Relaxed structures: W3Mo5

In W3Mo5, one Mo atom in 20 (next to 8 Mo) was replaced by Fe or Pb. All runs used one cell of 32 atoms, in which the atoms and the lattice relaxed.

W3Mo5 (Im-3m), relaxed in r2SCAN:
{"group": "Im-3m", "cell": {"a": 6.316}, "sites": [["Mo", "2a", 0, 0, 0], ["Mo", "8c", 0.25, 0.25, 0.25], ["W", "6b", 0, 0, 0.5]]}

W3Mo5 (Im-3m), relaxed in PBEsol:
{"group": "Im-3m", "cell": {"a": 6.278}, "sites": [["Mo", "2a", 0, 0, 0], ["Mo", "8c", 0.25, 0.25, 0.25], ["W", "6b", 0, 0, 0.5]]}

W3Mo5 (Im-3m), relaxed in r2SCAN+rVV10:
{"group": "Im-3m", "cell": {"a": 6.301}, "sites": [["Mo", "2a", 0, 0, 0], ["Mo", "8c", 0.25, 0.25, 0.25], ["W", "6b", 0, 0, 0.5]]}

Fe substituting for Mo (next to 8 Mo) in W3Mo5 (Im-3m), 1 in 20, spin-polarized, relaxed in r2SCAN:
{"group": "Fm-3m", "cell": {"a": 12.609}, "sites": [["Fe", "4a", 0, 0, 0], ["Mo", "4b", 0, 0, 0.5], ["Mo", "8c", 0.25, 0.25, 0.25], ["Mo", "32f", 0.1247, 0.1247, 0.3753], ["Mo", "32f", 0.125, 0.125, 0.125], ["W", "24d", 0, 0.25, 0.25], ["W", "24e", 0, 0, 0.2479]]}

Fe substituting for Mo (next to 8 Mo) in W3Mo5 (Im-3m), 1 in 20, spin-polarized, relaxed in PBEsol:
{"group": "Fm-3m", "cell": {"a": 12.529}, "sites": [["Fe", "4a", 0, 0, 0], ["Mo", "4b", 0, 0, 0.5], ["Mo", "8c", 0.25, 0.25, 0.25], ["Mo", "32f", 0.1247, 0.1247, 0.1247], ["Mo", "32f", 0.1249, 0.1249, 0.3751], ["W", "24d", 0, 0.25, 0.25], ["W", "24e", 0, 0, 0.2479]]}

Fe substituting for Mo (next to 8 Mo) in W3Mo5 (Im-3m), 1 in 20, spin-polarized, relaxed in r2SCAN+rVV10:
{"group": "Fm-3m", "cell": {"a": 12.579}, "sites": [["Fe", "4a", 0, 0, 0], ["Mo", "4b", 0, 0, 0.5], ["Mo", "8c", 0.25, 0.25, 0.25], ["Mo", "32f", 0.1248, 0.1248, 0.3752], ["Mo", "32f", 0.125, 0.125, 0.125], ["W", "24d", 0, 0.25, 0.25], ["W", "24e", 0, 0, 0.2479]]}

Pb substituting for Mo (next to 8 Mo) in W3Mo5 (Im-3m), 1 in 20, relaxed in r2SCAN:
{"group": "Fm-3m", "cell": {"a": 12.681}, "sites": [["Mo", "4b", 0, 0, 0.5], ["Mo", "8c", 0.25, 0.25, 0.25], ["Mo", "32f", 0.1241, 0.1241, 0.3759], ["Mo", "32f", 0.1288, 0.1288, 0.1288], ["Pb", "4a", 0, 0, 0], ["W", "24d", 0, 0.25, 0.25], ["W", "24e", 0, 0, 0.2509]]}

Pb substituting for Mo (next to 8 Mo) in W3Mo5 (Im-3m), 1 in 20, relaxed in PBEsol:
{"group": "Fm-3m", "cell": {"a": 12.606}, "sites": [["Mo", "4b", 0, 0, 0.5], ["Mo", "8c", 0.25, 0.25, 0.25], ["Mo", "32f", 0.1241, 0.1241, 0.3759], ["Mo", "32f", 0.1288, 0.1288, 0.1288], ["Pb", "4a", 0, 0, 0], ["W", "24d", 0, 0.25, 0.25], ["W", "24e", 0, 0, 0.2511]]}

Pb substituting for Mo (next to 8 Mo) in W3Mo5 (Im-3m), 1 in 20, relaxed in r2SCAN+rVV10:
{"group": "Fm-3m", "cell": {"a": 12.65}, "sites": [["Mo", "4b", 0, 0, 0.5], ["Mo", "8c", 0.25, 0.25, 0.25], ["Mo", "32f", 0.1241, 0.1241, 0.3759], ["Mo", "32f", 0.1287, 0.1287, 0.1287], ["Pb", "4a", 0, 0, 0], ["W", "24d", 0, 0.25, 0.25], ["W", "24e", 0, 0, 0.2508]]}
